Relaxed structures from a DFT study of interstitial Ar in ZrO2 (Pca21)

They can include metastable forms and reference structures, such as a clean host or a free molecule. Learned potentials proposed many of the starting structures, and made any amorphous part.

A periodic cell (ArO64Zr32), relaxed in r2SCAN:
97
Lattice="10.5722 0 0 5.2861 -10.1442 0 5.2861 0 -10.1948" pbc="T T T"
Zr 8.119 -1.21 -10.132
Ar 13.873 -8.262 -9.292
O 9.727 -0.238 -9.13
O 12.002 -5.314 -9.034
O 17.284 -5.272 -8.95
O 14.615 -5.082 -8.992
O 9.351 -4.878 -8.977
O 20.014 -9.979 -8.923
O 12.172 -0.145 -8.936
O 6.799 -0.179 -8.81
O 11.32 -2.931 -8.459
O 16.451 -7.966 -8.361
O 11.277 -7.927 -8.364
O 8.627 -7.247 -8.401
O 5.987 -2.908 -8.396
O 13.974 -2.265 -8.414
O 8.649 -2.257 -8.347
Zr 18.37 -8.943 -7.658
Zr 10.395 -6.209 -7.708
Zr 13.073 -3.968 -7.72
Zr 7.762 -3.914 -7.691
Zr 5.145 -1.199 -7.652
Zr 10.505 -1.287 -7.628
Zr 15.705 -6.266 -7.531
Zr 12.792 -8.844 -7.199
O 13.709 -6.974 -7.21
O 9.095 -9.961 -6.374
O 14.391 -9.927 -6.442
O 6.527 -5.243 -6.398
O 11.784 -5.238 -6.433
O 9.157 -4.875 -6.419
O 14.515 -4.712 -6.386
O 11.786 -0.181 -6.386
O 6.367 -0.145 -6.246
O 7.236 -7.954 -5.862
O 9.882 -7.252 -5.886
O 12.46 -2.859 -5.942
O 7.205 -2.856 -5.849
O 9.839 -2.186 -5.793
O 4.576 -2.148 -5.819
O 15.371 -7.107 -5.492
O 12.414 -8.045 -5.363
Zr 8.094 -6.246 -5.152
Zr 13.452 -6.25 -5.178
Zr 16.04 -8.969 -5.104
Zr 5.44 -3.865 -5.123
Zr 10.743 -3.896 -5.128
Zr 8.077 -1.184 -5.1
Zr 13.35 -1.221 -5.143
Zr 10.558 -8.926 -4.943
O 14.627 -9.948 -3.857
O 6.714 -5.267 -3.875
O 11.999 -5.274 -3.884
O 9.332 -4.88 -3.887
O 14.632 -4.887 -3.852
O 9.273 -10.018 -3.796
O 6.671 -0.227 -3.791
O 11.977 -0.212 -3.831
O 8.678 -7.316 -3.408
O 5.983 -8.028 -3.288
O 5.993 -2.873 -3.307
O 11.284 -2.887 -3.304
O 3.344 -2.235 -3.338
O 8.651 -2.143 -3.286
O 13.888 -7.241 -3.219
O 11.19 -8.054 -3.087
Zr 7.75 -3.832 -2.664
Zr 7.748 -8.96 -2.571
Zr 13.057 -8.98 -2.596
Zr 5.109 -6.313 -2.63
Zr 10.429 -6.244 -2.605
Zr 13.065 -3.913 -2.583
Zr 5.094 -1.2 -2.562
Zr 10.438 -1.171 -2.56
O 6.486 -5.178 -1.401
O 9.178 -4.778 -1.391
O 9.144 -9.936 -1.282
O 14.456 -9.95 -1.292
O 11.8 -5.265 -1.31
O 3.868 -4.917 -1.322
O 6.542 -0.26 -1.281
O 1.242 -0.155 -1.233
O 7.104 -7.759 -0.965
O 9.863 -7.18 -0.836
O 7.248 -2.902 -0.758
O 4.539 -2.257 -0.835
O 12.552 -7.993 -0.709
O 4.583 -7.261 -0.727
O 1.952 -2.909 -0.725
O 9.918 -2.183 -0.743
Zr 8.035 -6.056 -0.288
Zr 10.84 -9.014 -0.086
Zr 5.427 -3.882 -0.082
Zr 5.45 -8.949 -0.006
Zr 13.379 -6.253 -0.05
Zr 10.762 -3.905 -0.017
Zr 8.14 -1.214 -0.023

A periodic cell (ArO64Zr32, charge +2), relaxed in r2SCAN:
97
Lattice="10.5722 0 0 5.2861 -10.1442 0 5.2861 0 -10.1948" pbc="T T T"
Zr 16.194 -9.367 -10.18
Zr 10.761 -8.976 -10.168
Zr 18.681 -6.295 -10.181
Zr 16.022 -3.915 -10.165
Zr 13.478 -1.289 -10.189
Zr 8.055 -1.215 -10.159
Zr 13.08 -6.104 -10.09
Zr 10.634 -3.847 -10.149
O 14.653 -9.974 -8.883
O 19.949 -9.982 -8.923
O 17.236 -5.322 -8.911
O 9.282 -4.907 -8.908
O 14.544 -4.864 -8.918
O 12.029 -0.325 -8.89
O 6.72 -0.178 -8.891
O 11.851 -5.214 -8.842
O 11.279 -7.942 -8.357
O 5.988 -2.906 -8.383
O 8.627 -7.272 -8.337
O 11.233 -2.898 -8.275
O 8.622 -2.211 -8.339
O 13.946 -2.196 -8.318
O 16.535 -8.079 -8.248
O 13.817 -7.177 -8.206
Zr 13.067 -8.956 -7.61
Zr 18.324 -8.966 -7.638
Zr 10.36 -6.269 -7.598
Zr 15.665 -6.289 -7.58
Zr 7.735 -3.912 -7.641
Zr 13.036 -3.865 -7.611
Zr 5.136 -1.196 -7.638
Zr 10.372 -1.202 -7.57
O 9.159 -9.954 -6.384
O 6.476 -5.252 -6.354
O 11.799 -5.271 -6.357
O 9.134 -4.879 -6.37
O 14.443 -4.87 -6.355
O 6.51 -0.203 -6.363
O 14.417 -9.946 -6.315
O 11.799 -0.205 -6.34
O 7.225 -7.963 -5.8
O 9.851 -7.242 -5.767
O 7.207 -2.884 -5.799
O 12.509 -2.888 -5.787
O 4.58 -2.165 -5.786
O 9.836 -2.158 -5.752
O 12.47 -7.972 -5.741
O 15.155 -7.247 -5.746
Zr 10.701 -9.007 -5.177
Zr 16.043 -8.969 -5.067
Zr 13.372 -6.253 -5.117
Zr 8.03 -6.232 -5.11
Zr 5.425 -3.878 -5.077
Zr 10.736 -3.862 -5.144
Zr 13.367 -1.17 -5.095
Zr 8.058 -1.187 -5.048
O 9.324 -9.955 -3.862
O 11.939 -5.276 -3.851
O 9.284 -4.757 -3.859
O 14.655 -9.958 -3.787
O 6.667 -5.24 -3.792
O 14.589 -4.89 -3.81
O 12.017 -0.173 -3.791
O 6.681 -0.108 -3.796
O 11.313 -7.881 -3.261
O 8.599 -7.155 -3.309
O 11.269 -2.905 -3.268
O 6.018 -7.958 -3.225
O 13.878 -7.283 -3.229
O 5.982 -2.861 -3.239
O 3.344 -2.189 -3.246
O 8.598 -2.139 -3.182
Zr 10.344 -6.072 -2.718
Zr 5.089 -6.265 -2.56
Zr 5.089 -1.163 -2.58
Zr 10.46 -1.177 -2.553
Zr 13.15 -9.026 -2.49
Zr 7.849 -8.917 -2.543
Zr 7.718 -3.853 -2.519
Zr 13.038 -3.894 -2.55
O 10.438 -8.405 -2.172
O 11.735 -5.303 -1.298
O 9.078 -5.026 -1.293
O 3.811 -4.902 -1.255
O 6.657 -0.43 -1.277
O 1.256 -0.164 -1.251
O 9.147 -10.026 -1.205
O 14.508 -9.986 -1.248
O 6.392 -5.238 -1.236
O 7.372 -7.907 -0.686
O 4.599 -7.278 -0.703
O 1.937 -2.924 -0.707
O 4.593 -2.16 -0.698
O 9.897 -2.249 -0.738
O 12.548 -8.097 -0.592
O 7.26 -3.016 -0.582
Ar 10.135 -7.033 -0.099

A periodic cell (ArO64Zr32, charge +4), relaxed in r2SCAN:
97
Lattice="10.5722 0 0 5.2861 -10.1442 0 5.2861 0 -10.1948" pbc="T T T"
Zr 16.03 -3.965 -10.178
Zr 10.628 -3.882 -10.176
Zr 8.04 -1.249 -10.187
Zr 13.093 -6.146 -10.071
Ar 15.577 -7.141 -9.884
O 20.019 -10.035 -8.959
O 12.011 -0.211 -8.965
O 14.704 -9.893 -8.916
O 17.228 -5.334 -8.87
O 11.842 -5.213 -8.855
O 9.271 -4.938 -8.916
O 14.502 -4.823 -8.908
O 6.748 -0.187 -8.91
O 11.315 -7.911 -8.422
O 8.632 -7.346 -8.414
O 5.98 -2.928 -8.401
O 8.627 -2.181 -8.357
O 11.227 -2.859 -8.324
O 13.922 -2.141 -8.289
O 13.838 -7.138 -8.025
Zr 18.51 -9.119 -7.759
Zr 7.748 -3.888 -7.667
Zr 13.044 -8.948 -7.615
Zr 10.355 -6.275 -7.614
Zr 12.975 -3.825 -7.641
Zr 5.193 -1.238 -7.627
Zr 10.387 -1.169 -7.598
Zr 15.556 -6.056 -7.437
O 16.756 -7.918 -7.269
O 9.182 -9.95 -6.399
O 11.778 -5.256 -6.364
O 9.154 -4.828 -6.378
O 6.515 -0.166 -6.387
O 11.851 -0.195 -6.386
O 14.429 -9.902 -6.341
O 6.496 -5.189 -6.308
O 14.427 -4.763 -6.323
O 17.692 -7.861 -6.108
O 9.765 -7.268 -5.83
O 12.493 -2.875 -5.808
O 7.197 -2.843 -5.832
O 9.856 -2.118 -5.774
O 12.427 -7.959 -5.698
O 4.611 -2.115 -5.737
O 15.145 -7.115 -5.55
Zr 10.695 -8.999 -5.167
Zr 15.977 -8.967 -5.112
Zr 13.327 -6.246 -5.087
Zr 8.069 -6.088 -5.105
Zr 10.739 -3.829 -5.143
Zr 8.061 -1.181 -5.068
Zr 13.345 -1.175 -5.114
Zr 5.427 -3.837 -5.027
O 9.32 -9.936 -3.862
O 9.266 -4.755 -3.852
O 14.657 -9.947 -3.815
O 11.907 -5.28 -3.835
O 6.68 -5.229 -3.773
O 14.573 -4.875 -3.794
O 11.999 -0.154 -3.844
O 6.675 -0.117 -3.836
O 8.587 -7.194 -3.45
O 6.031 -7.957 -3.286
O 11.273 -2.913 -3.272
O 3.327 -2.226 -3.284
O 13.813 -7.263 -3.178
O 6.008 -2.909 -3.214
O 8.593 -2.15 -3.212
O 11.243 -7.95 -3.148
Zr 10.332 -6.095 -2.701
Zr 5.052 -1.245 -2.666
Zr 7.839 -8.912 -2.582
Zr 5.086 -6.277 -2.595
Zr 10.454 -1.193 -2.577
Zr 13.177 -9.044 -2.505
Zr 7.743 -3.865 -2.481
Zr 13.032 -3.929 -2.547
O 10.305 -8.198 -2.032
O 6.653 -0.507 -1.386
O 9.115 -10.126 -1.296
O 14.506 -10.028 -1.262
O 11.737 -5.37 -1.277
O 9.106 -5.158 -1.26
O 3.82 -4.917 -1.256
O 1.247 -0.188 -1.283
O 6.413 -5.292 -1.229
O 4.592 -7.322 -0.758
O 9.872 -2.318 -0.774
O 7.444 -7.949 -0.689
O 1.933 -2.959 -0.702
O 4.619 -2.157 -0.696
O 12.519 -8.186 -0.575
O 7.279 -3.06 -0.567
Zr 10.832 -9.507 -0.223
Zr 5.51 -8.992 -0.018
Zr 13.402 -6.339 -0.019
Zr 8.203 -1.332 -0.017

A periodic cell (ArO64Zr32, charge -2), relaxed in r2SCAN:
97
Lattice="10.5722 0 0 5.2861 -10.1442 0 5.2861 0 -10.1948" pbc="T T T"
Zr 8.122 -1.205 -10.161
Ar 13.876 -8.271 -9.262
O 9.733 -0.253 -9.181
O 20.012 -9.957 -8.971
O 12.047 -5.238 -9.021
O 14.628 -5.099 -8.972
O 12.166 -0.144 -8.953
O 17.297 -5.286 -8.941
O 9.376 -4.919 -8.948
O 6.753 -0.183 -8.859
O 11.374 -7.798 -8.702
O 5.982 -2.93 -8.381
O 11.308 -2.898 -8.433
O 8.628 -2.261 -8.366
O 13.968 -2.259 -8.436
O 16.444 -7.978 -8.332
O 8.653 -7.27 -8.328
Zr 18.367 -8.967 -7.668
Zr 13.069 -3.951 -7.698
Zr 7.791 -3.942 -7.679
Zr 5.142 -1.189 -7.692
Zr 10.472 -1.243 -7.641
Zr 10.451 -6.401 -7.547
Zr 15.667 -6.275 -7.519
Zr 12.634 -8.81 -7.225
O 13.623 -6.964 -7.177
O 14.424 -9.934 -6.462
O 9.128 -9.979 -6.433
O 6.513 -5.264 -6.405
O 11.793 -5.23 -6.397
O 9.149 -4.878 -6.394
O 14.516 -4.721 -6.376
O 11.806 -0.193 -6.411
O 6.471 -0.326 -6.273
O 12.466 -2.86 -5.91
O 7.272 -7.986 -5.829
O 7.237 -2.921 -5.808
O 4.572 -2.16 -5.835
O 9.845 -2.197 -5.812
O 9.899 -7.117 -5.628
O 15.377 -7.102 -5.506
Zr 13.37 -1.202 -5.161
Zr 16.011 -8.984 -5.149
Zr 10.706 -8.925 -5.07
O 12.671 -8.226 -5.126
Zr 13.436 -6.289 -5.144
Zr 8.065 -6.233 -5.111
Zr 5.443 -3.858 -5.128
Zr 10.725 -3.906 -5.128
Zr 8.091 -1.163 -5.147
O 9.272 -9.976 -3.872
O 14.621 -9.956 -3.878
O 6.688 -5.25 -3.854
O 11.982 -5.284 -3.867
O 9.309 -4.832 -3.855
O 11.946 -0.227 -3.874
O 14.617 -4.88 -3.848
O 6.65 -0.27 -3.797
O 5.945 -8.042 -3.308
O 8.597 -7.223 -3.296
O 5.965 -2.875 -3.297
O 11.274 -2.901 -3.29
O 3.324 -2.212 -3.338
O 8.642 -2.139 -3.28
O 11.168 -8.043 -3.06
O 13.891 -7.177 -3.144
Zr 13.03 -8.953 -2.67
Zr 7.75 -8.965 -2.638
Zr 5.117 -6.307 -2.616
Zr 10.398 -6.249 -2.6
Zr 13.055 -3.913 -2.582
Zr 7.73 -3.808 -2.643
Zr 5.078 -1.167 -2.594
Zr 10.422 -1.177 -2.581
O 14.438 -9.952 -1.352
O 6.467 -5.168 -1.367
O 9.146 -4.779 -1.35
O 9.14 -9.918 -1.321
O 11.796 -5.262 -1.301
O 3.858 -4.896 -1.303
O 1.262 -0.178 -1.288
O 6.529 -0.23 -1.303
O 7.122 -7.771 -1.033
O 4.57 -7.251 -0.759
O 9.887 -7.164 -0.803
O 7.234 -2.872 -0.759
O 4.537 -2.254 -0.849
O 12.567 -7.99 -0.681
O 1.947 -2.913 -0.717
O 9.921 -2.18 -0.738
Zr 7.997 -6.079 -0.268
Zr 10.844 -8.984 -0.109
Zr 5.474 -8.939 -0.082
Zr 8.134 -1.186 -0.059
Zr 13.41 -6.246 -0.026
Zr 5.408 -3.882 -0.029
Zr 10.757 -3.916 -0.002

A periodic cell (ArO64Zr32, charge -2, atomic moments summing to 1.4 μB), relaxed in r2SCAN:
97
Lattice="10.5722 0 0 5.2861 -10.1442 0 5.2861 0 -10.1948" pbc="T T T"
Zr 16.051 -3.893 -10.185
Zr 8.094 -1.192 -10.141
Ar 13.789 -8.24 -9.272
O 9.689 -0.226 -9.133
O 11.969 -5.273 -9.032
O 9.317 -4.862 -8.969
O 19.98 -9.955 -8.931
O 17.262 -5.266 -8.942
O 14.602 -5.065 -8.948
O 12.137 -0.136 -8.931
O 6.739 -0.182 -8.819
O 11.227 -7.889 -8.461
O 8.575 -7.225 -8.384
O 11.289 -2.912 -8.42
O 13.937 -2.252 -8.392
O 16.399 -7.975 -8.349
O 5.965 -2.909 -8.34
O 8.609 -2.247 -8.343
Zr 18.357 -8.943 -7.667
Zr 10.39 -6.202 -7.73
Zr 13.054 -3.979 -7.71
Zr 7.741 -3.916 -7.669
Zr 5.115 -1.188 -7.651
Zr 10.461 -1.256 -7.622
Zr 15.64 -6.275 -7.519
Zr 12.675 -8.843 -7.169
O 13.618 -6.956 -7.176
O 9.101 -9.971 -6.398
O 14.392 -9.95 -6.424
O 6.5 -5.274 -6.404
O 11.761 -5.239 -6.416
O 9.144 -4.872 -6.414
O 14.494 -4.723 -6.357
O 11.788 -0.204 -6.39
O 6.427 -0.311 -6.211
O 7.216 -7.978 -5.878
O 9.895 -7.231 -5.92
O 12.457 -2.883 -5.897
O 7.227 -2.93 -5.794
O 4.564 -2.175 -5.813
O 9.835 -2.201 -5.794
O 15.343 -7.133 -5.505
O 12.546 -8.15 -5.197
Zr 8.092 -6.275 -5.178
Zr 16.003 -9 -5.126
Zr 13.431 -6.271 -5.138
Zr 5.438 -3.885 -5.111
Zr 10.726 -3.907 -5.117
Zr 8.072 -1.196 -5.089
Zr 13.358 -1.23 -5.144
Zr 10.607 -8.915 -4.972
O 6.701 -5.322 -3.871
O 11.977 -5.279 -3.875
O 9.3 -4.893 -3.875
O 9.282 -10.061 -3.83
O 14.608 -9.962 -3.845
O 14.631 -4.906 -3.831
O 6.662 -0.254 -3.759
O 11.952 -0.241 -3.844
O 8.702 -7.414 -3.524
O 5.954 -8.049 -3.318
O 5.983 -2.9 -3.295
O 11.264 -2.906 -3.275
O 3.329 -2.254 -3.327
O 8.649 -2.173 -3.255
O 13.895 -7.208 -3.14
O 11.175 -8.04 -3.048
Zr 7.733 -8.982 -2.618
Zr 13.022 -8.958 -2.614
Zr 5.131 -6.327 -2.594
Zr 10.346 -6.243 -2.568
Zr 7.743 -3.901 -2.635
Zr 13.048 -3.936 -2.578
Zr 5.093 -1.209 -2.575
Zr 10.405 -1.194 -2.544
O 6.433 -5.125 -1.371
O 9.13 -9.911 -1.294
O 14.435 -9.925 -1.303
O 11.804 -5.276 -1.3
O 3.852 -4.895 -1.302
O 9.258 -4.605 -1.285
O 6.517 -0.243 -1.271
O 1.247 -0.164 -1.247
O 7.066 -7.757 -1.052
O 9.856 -7.167 -0.813
O 4.518 -2.231 -0.826
O 12.534 -7.998 -0.676
O 4.565 -7.239 -0.698
O 1.942 -2.901 -0.714
O 7.223 -2.868 -0.736
O 9.936 -2.106 -0.674
Zr 8.052 -6.054 -0.335
Zr 10.811 -9.005 -0.083
Zr 13.355 -6.242 -0.051
Zr 5.407 -3.855 -0.054
Zr 5.44 -8.945 -0.034
Zr 8.123 -1.195 -0.023

A periodic cell (ArO64Zr32, charge -1, atomic moments summing to 0.7 μB), relaxed in r2SCAN:
97
Lattice="10.5722 0 0 5.2861 -10.1442 0 5.2861 0 -10.1948" pbc="T T T"
Zr 8.113 -1.198 -10.14
Ar 13.84 -8.257 -9.259
O 9.724 -0.239 -9.154
O 12.008 -5.29 -9.033
O 17.279 -5.268 -8.952
O 14.607 -5.084 -8.987
O 9.353 -4.872 -8.972
O 20.002 -9.97 -8.95
O 12.165 -0.137 -8.938
O 6.763 -0.178 -8.831
O 11.245 -7.882 -8.46
O 8.601 -7.231 -8.385
O 5.977 -2.919 -8.381
O 11.311 -2.917 -8.448
O 13.964 -2.26 -8.422
O 16.435 -7.974 -8.343
O 8.627 -2.248 -8.347
Zr 18.375 -8.944 -7.665
Zr 10.398 -6.215 -7.704
Zr 13.071 -3.96 -7.706
Zr 7.762 -3.917 -7.681
Zr 5.14 -1.192 -7.668
Zr 10.489 -1.255 -7.638
Zr 15.67 -6.275 -7.524
Zr 12.696 -8.841 -7.174
O 13.646 -6.955 -7.188
O 9.133 -9.968 -6.417
O 14.424 -9.943 -6.445
O 6.521 -5.271 -6.408
O 11.78 -5.232 -6.421
O 9.154 -4.877 -6.418
O 14.519 -4.716 -6.381
O 11.808 -0.192 -6.397
O 6.458 -0.322 -6.235
O 9.909 -7.223 -5.858
O 12.473 -2.863 -5.921
O 7.261 -7.981 -5.842
O 7.238 -2.923 -5.807
O 4.576 -2.162 -5.824
O 9.851 -2.199 -5.81
O 15.375 -7.114 -5.502
O 12.582 -8.154 -5.206
Zr 8.1 -6.254 -5.152
Zr 13.449 -6.273 -5.154
Zr 13.372 -1.208 -5.157
Zr 16.027 -8.985 -5.128
Zr 5.448 -3.871 -5.126
Zr 10.742 -3.897 -5.128
Zr 8.096 -1.18 -5.123
Zr 10.665 -8.95 -5.026
O 14.624 -9.951 -3.861
O 6.714 -5.271 -3.875
O 11.997 -5.281 -3.875
O 9.333 -4.871 -3.885
O 9.282 -9.995 -3.844
O 14.632 -4.888 -3.848
O 6.667 -0.258 -3.778
O 11.966 -0.224 -3.849
O 8.649 -7.274 -3.369
O 5.966 -8.038 -3.295
O 5.979 -2.883 -3.295
O 11.281 -2.896 -3.292
O 3.337 -2.222 -3.339
O 8.658 -2.148 -3.278
O 13.897 -7.201 -3.154
O 11.175 -8.052 -3.077
Zr 7.745 -3.826 -2.667
Zr 7.75 -8.961 -2.607
Zr 13.042 -8.964 -2.631
Zr 5.122 -6.312 -2.618
Zr 10.422 -6.25 -2.604
Zr 13.065 -3.908 -2.584
Zr 5.089 -1.181 -2.581
Zr 10.433 -1.173 -2.564
O 6.484 -5.165 -1.39
O 9.17 -4.773 -1.38
O 9.14 -9.919 -1.302
O 14.449 -9.942 -1.316
O 11.797 -5.259 -1.31
O 3.867 -4.897 -1.313
O 1.25 -0.156 -1.254
O 6.531 -0.241 -1.284
O 7.102 -7.754 -0.998
O 9.87 -7.17 -0.818
O 7.243 -2.886 -0.76
O 4.534 -2.244 -0.842
O 12.551 -7.988 -0.7
O 4.581 -7.239 -0.717
O 1.948 -2.905 -0.718
O 9.92 -2.172 -0.731
Zr 8.027 -6.06 -0.29
Zr 10.834 -8.996 -0.092
Zr 5.424 -3.862 -0.075
Zr 5.454 -8.937 -0.031
Zr 13.376 -6.245 -0.05
Zr 10.759 -3.904 -0.011
Zr 8.132 -1.192 -0.038

A periodic cell (ArO64Zr32, charge +1, atomic moments summing to 0.9 μB), relaxed in r2SCAN:
97
Lattice="10.5722 0 0 5.2861 -10.1442 0 5.2861 0 -10.1948" pbc="T T T"
Zr 10.732 -8.949 -10.192
Zr 8.126 -1.192 -10.145
Ar 13.843 -8.234 -9.275
O 9.708 -0.21 -9.119
O 12.021 -5.322 -9.015
O 14.616 -5.091 -8.99
O 9.357 -4.876 -8.97
O 20.012 -9.971 -8.915
O 17.298 -5.26 -8.943
O 12.163 -0.142 -8.931
O 6.782 -0.191 -8.808
O 16.469 -7.952 -8.392
O 8.642 -7.255 -8.409
O 5.981 -2.922 -8.38
O 11.316 -2.936 -8.444
O 13.966 -2.259 -8.418
O 8.647 -2.247 -8.355
O 11.324 -7.916 -8.338
Zr 18.371 -8.945 -7.66
Zr 10.389 -6.211 -7.701
Zr 7.782 -3.897 -7.68
Zr 13.078 -3.95 -7.708
Zr 5.122 -1.216 -7.654
Zr 15.789 -6.211 -7.607
Zr 10.492 -1.284 -7.649
Zr 12.772 -8.941 -7.197
O 13.834 -7.042 -7.142
O 9.094 -9.96 -6.367
O 14.401 -9.95 -6.432
O 11.808 -5.272 -6.42
O 6.54 -5.244 -6.389
O 9.169 -4.876 -6.414
O 14.52 -4.739 -6.386
O 11.795 -0.213 -6.389
O 6.368 -0.182 -6.239
O 7.19 -7.945 -5.88
O 9.86 -7.262 -5.89
O 12.47 -2.883 -5.922
O 7.213 -2.871 -5.837
O 4.57 -2.16 -5.825
O 9.845 -2.188 -5.795
O 15.276 -7.173 -5.666
O 12.406 -8.051 -5.4
Zr 16.047 -9.054 -5.126
Zr 8.095 -6.254 -5.145
Zr 13.402 -6.212 -5.137
Zr 5.438 -3.867 -5.117
Zr 10.742 -3.893 -5.123
Zr 8.076 -1.209 -5.073
Zr 13.364 -1.233 -5.138
Zr 10.56 -8.92 -4.939
O 14.634 -9.957 -3.851
O 6.707 -5.269 -3.87
O 11.99 -5.263 -3.862
O 9.329 -4.88 -3.882
O 14.638 -4.911 -3.851
O 9.274 -10.021 -3.795
O 6.675 -0.219 -3.787
O 11.97 -0.212 -3.831
O 5.98 -7.975 -3.39
O 8.684 -7.321 -3.413
O 5.994 -2.865 -3.314
O 11.278 -2.886 -3.295
O 3.348 -2.24 -3.337
O 8.652 -2.145 -3.27
O 13.902 -7.24 -3.245
O 11.197 -8.039 -3.097
Zr 7.742 -3.832 -2.66
Zr 7.74 -8.951 -2.585
Zr 13.06 -8.971 -2.598
Zr 5.12 -6.313 -2.594
Zr 10.425 -6.239 -2.59
Zr 13.062 -3.897 -2.563
Zr 5.099 -1.194 -2.559
Zr 10.437 -1.179 -2.542
O 6.483 -5.16 -1.387
O 9.175 -4.763 -1.383
O 9.138 -9.914 -1.285
O 14.458 -9.936 -1.287
O 11.797 -5.257 -1.297
O 3.864 -4.909 -1.311
O 6.536 -0.246 -1.28
O 1.24 -0.137 -1.233
O 7.078 -7.74 -1.007
O 9.855 -7.174 -0.837
O 7.241 -2.887 -0.755
O 4.535 -2.247 -0.831
O 12.548 -7.982 -0.723
O 4.577 -7.259 -0.723
O 1.943 -2.891 -0.724
O 9.917 -2.168 -0.726
Zr 8.031 -6.045 -0.301
Zr 10.84 -9.001 -0.089
Zr 5.427 -3.866 -0.071
Zr 13.379 -6.253 -0.049
Zr 10.763 -3.885 -0.019
Zr 8.129 -1.198 -0.029

A periodic cell (ArO64Zr32, charge +3, atomic moments summing to 0.9 μB), relaxed in r2SCAN:
97
Lattice="10.5722 0 0 5.2861 -10.1442 0 5.2861 0 -10.1948" pbc="T T T"
Zr 16.024 -8.952 -10.16
Zr 10.724 -3.91 -10.175
Zr 16.134 -3.787 -10.176
Zr 10.423 -9.135 -10.087
Zr 18.692 -6.264 -10.146
Zr 13.577 -5.822 -10.06
Zr 13.256 -1.269 -10.112
Zr 8.092 -1.186 -10.114
O 14.58 -9.889 -8.882
O 12.007 -5.207 -8.855
O 17.291 -5.241 -8.901
O 9.36 -4.89 -8.898
O 6.624 -0.183 -8.913
O 11.924 -0.159 -8.887
O 19.784 -10.009 -8.82
O 14.676 -4.708 -8.832
O 8.621 -7.278 -8.36
O 11.264 -2.842 -8.361
O 11.21 -8.005 -8.303
O 16.54 -7.946 -8.341
O 13.879 -7.141 -8.267
O 6.024 -2.845 -8.338
O 8.627 -2.142 -8.325
O 13.857 -2.155 -8.231
Zr 13.011 -8.928 -7.586
Zr 18.278 -8.946 -7.581
Zr 10.427 -6.269 -7.629
Zr 15.685 -6.275 -7.605
Zr 7.767 -3.855 -7.649
Zr 5.113 -1.203 -7.593
Zr 10.388 -1.161 -7.608
Zr 12.997 -3.847 -7.52
O 6.491 -5.223 -6.387
O 9.16 -4.818 -6.38
O 9.138 -9.94 -6.322
O 14.409 -9.94 -6.319
O 11.754 -5.271 -6.3
O 14.421 -4.886 -6.317
O 6.493 -0.193 -6.341
O 11.775 -0.174 -6.339
O 9.819 -7.262 -5.86
O 12.47 -7.966 -5.76
O 17.71 -7.914 -5.819
O 15.139 -7.264 -5.77
O 7.208 -2.907 -5.77
O 4.569 -2.216 -5.794
O 9.86 -2.182 -5.769
O 12.455 -2.926 -5.72
Zr 8.044 -6.152 -5.275
Zr 10.698 -8.955 -5.097
Zr 15.953 -8.984 -5.058
Zr 13.37 -6.257 -5.073
Zr 5.42 -3.913 -5.071
Zr 8.068 -1.196 -5.076
Zr 13.388 -1.238 -5.147
Zr 10.685 -3.899 -5.022
O 11.89 -0.399 -3.866
O 9.323 -10.062 -3.816
O 14.596 -9.992 -3.753
O 8.504 -7.666 -3.78
O 6.701 -5.356 -3.832
O 12.018 -5.274 -3.764
O 9.323 -5.085 -3.801
O 14.645 -4.923 -3.783
O 6.666 -0.21 -3.789
O 8.619 -2.27 -3.256
O 11.169 -7.957 -3.216
O 13.932 -7.308 -3.244
O 5.981 -2.963 -3.212
O 3.33 -2.198 -3.249
O 6.04 -8.082 -3.149
O 11.217 -2.993 -3.13
Zr 7.689 -9.361 -2.67
Zr 7.746 -3.969 -2.579
Zr 12.998 -8.99 -2.533
O 8.549 -7.275 -2.494
Zr 5.13 -6.325 -2.535
Zr 13.116 -3.906 -2.535
Zr 10.319 -1.275 -2.501
Zr 5.135 -1.244 -2.516
Zr 10.572 -6.184 -2.431
O 3.942 -4.931 -1.251
O 9.313 -4.705 -1.266
O 1.147 -0.16 -1.264
O 9.103 -9.972 -1.249
O 14.301 -10.018 -1.209
O 6.63 -5.379 -1.239
O 11.901 -5.24 -1.218
O 6.452 -0.213 -1.228
O 12.484 -7.94 -0.721
O 4.649 -7.338 -0.681
O 7.246 -2.988 -0.695
O 1.985 -2.861 -0.696
O 4.589 -2.198 -0.674
O 9.869 -2.096 -0.566
O 9.895 -7.117 -0.533
Ar 7.409 -8.081 -0.327
